Relaxed structures: Fe2SSe

Sheets with different numbers of (001) layers were taken from layered Fe2SSe, stacked as in the bulk. Each sheet stands free in vacuum, and its atoms and in-plane lattice relaxed.

Fe2SSe (P4mm), relaxed in PBE+D3(BJ) (VASP) (doubtful):
{"group": "P4mm", "cell": {"a": 3.609, "c": 5.078}, "sites": [["Fe", "2c", 0, 0.5, 0.0126], ["S", "1b", 0.5, 0.5, 0.2424], ["Se", "1a", 0, 0, 0.7324]]}

A sheet of Fe2SSe (P4mm), 1 layer, relaxed in PBE+D3(BJ) (VASP) (doubtful):
4
Lattice="3.6095 0 0 0 3.6095 0 0 0 15.6097" pbc="T T F"
Se 0 0 6.501
Fe 1.805 0 7.931
Fe 0 1.805 7.931
S 1.805 1.805 9.105

A sheet of Fe2SSe (P4mm), 2 layers, relaxed in PBE+D3(BJ) (VASP) (doubtful):
8
Lattice="3.6061 0 0 0 3.6061 0 0 0 20.6995" pbc="T T F"
Se 0 0 6.481
Fe 1.803 0 7.912
Fe 0 1.803 7.912
S 1.803 1.803 9.084
Se 0 0 11.612
Fe 1.803 0 13.039
Fe 0 1.803 13.039
S 1.803 1.803 14.216

A sheet of Fe2SSe (P4mm), 3 layers, relaxed in PBE+D3(BJ) (VASP) (doubtful):
12
Lattice="3.6061 0 0 0 3.6061 0 0 0 25.7893" pbc="T T F"
Se 0 0 6.472
Fe 1.803 0 7.902
Fe 0 1.803 7.902
S 1.803 1.803 9.074
Se 0 0 11.595
Fe 1.803 0 13.021
Fe 0 1.803 13.021
S 1.803 1.803 14.192
Se 0 0 16.711
Fe 1.803 0 18.138
Fe 0 1.803 18.138
S 1.803 1.803 19.315

A sheet of Fe2SSe (P4mm), 5 layers, relaxed in PBE+D3(BJ) (VASP) (doubtful):
20
Lattice="3.606 0 0 0 3.606 0 0 0 35.9689" pbc="T T F"
Se 0 0 6.466
Fe 1.803 0 7.896
Fe 0 1.803 7.896
S 1.803 1.803 9.067
Se 0 0 11.586
Fe 1.803 0 13.011
Fe 0 1.803 13.011
S 1.803 1.803 14.182
Se 0 0 16.685
Fe 1.803 0 18.111
Fe 0 1.803 18.111
S 1.803 1.803 19.281
Se 0 0 21.78
Fe 1.803 0 23.206
Fe 0 1.803 23.206
S 1.803 1.803 24.377
Se 0 0 26.9
Fe 1.803 0 28.328
Fe 0 1.803 28.328
S 1.803 1.803 29.504
